Relaxed structures: BaTiS3

In BaTiS3, a fraction x of the Ti atoms was replaced by Sn. Every composition used one cell of 20 atoms with 4 of these sites, and the atoms and the lattice relaxed.

BaTiS3 (P4mm), relaxed in r2SCAN (VASP):
{"group": "P4mm", "cell": {"a": 4.803, "c": 4.901}, "sites": [["Ba", "1a", 0, 0, 0.0051], ["S", "1b", 0.5, 0.5, 0.0098], ["S", "2c", 0, 0.5, 0.5195], ["Ti", "1b", 0.5, 0.5, 0.469]]}

Ba4Ti3SnS12 (I4mm), unstable to distortion according to a learned potential, relaxed in PBEsol (VASP):
{"group": "I4mm", "cell": {"a": 9.577, "c": 9.828}, "sites": [["Ba", "8c", 0.2476, 0.2476, 0.2493], ["S", "2a", 0, 0, 0.2572], ["S", "2a", 0, 0, 0.7455], ["S", "4b", 0, 0.5, 0.2495], ["S", "8d", 0, 0.2506, 0.497], ["S", "8d", 0, 0.2568, 0.9716], ["Sn", "2a", 0, 0, 0.0129], ["Ti", "2a", 0, 0, 0.5194], ["Ti", "4b", 0, 0.5, 0.0244]]}

Ba2TiSnS6 (P4mm), relaxed in PBEsol (VASP):
{"group": "P4mm", "cell": {"a": 6.701, "c": 5.415}, "sites": [["Ba", "2c", 0, 0.5, 0.0479], ["S", "1a", 0, 0, 0.9963], ["S", "1b", 0.5, 0.5, 0.9681], ["S", "4d", 0.257, 0.257, 0.4431], ["Sn", "1a", 0, 0, 0.5572], ["Ti", "1b", 0.5, 0.5, 0.564]]}

Ba4TiSn3S12 (I4mm), unstable to distortion according to a learned potential, relaxed in PBEsol (VASP):
{"group": "I4mm", "cell": {"a": 9.415, "c": 11.711}, "sites": [["Ba", "8c", 0.2451, 0.2451, 0.2856], ["S", "2a", 0, 0, 0.2366], ["S", "2a", 0, 0, 0.7264], ["S", "4b", 0, 0.5, 0.2397], ["S", "8d", 0, 0.2407, 0.4728], ["S", "8d", 0, 0.2521, 0.958], ["Sn", "2a", 0, 0, 0.0337], ["Sn", "4b", 0, 0.5, 0.0368], ["Ti", "2a", 0, 0, 0.5388]]}

BaSnS3 (P4mm), relaxed in r2SCAN (VASP):
{"group": "P4mm", "cell": {"a": 4.764, "c": 6.144}, "sites": [["Ba", "1a", 0, 0, 0.9207], ["S", "1b", 0.5, 0.5, 0.0384], ["S", "2c", 0, 0.5, 0.5696], ["Sn", "1b", 0.5, 0.5, 0.4246]]}

BaSnS3 (P4mm), relaxed in PBEsol (VASP):
{"group": "P4mm", "cell": {"a": 4.723, "c": 6.037}, "sites": [["Ba", "1a", 0, 0, 0.9235], ["S", "1b", 0.5, 0.5, 0.0285], ["S", "2c", 0, 0.5, 0.5743], ["Sn", "1b", 0.5, 0.5, 0.4224]]}
